Relaxed structures: CdSnO3

In CdSnO3, a fraction x of the Cd atoms was replaced by Zn. Every composition used one cell of 10 atoms with 2 of these sites, and the atoms and the lattice relaxed.

ZnSnO3 (R-3), relaxed in PBEsol (GPAW):
{"group": "R-3", "cell": {"a": 5.302, "c": 14.018}, "sites": [["O", "18f", 0.0069, 0.3048, 0.7513], ["Sn", "6c", 0, 0, 0.1492], ["Zn", "6c", 0, 0, 0.3646]]}
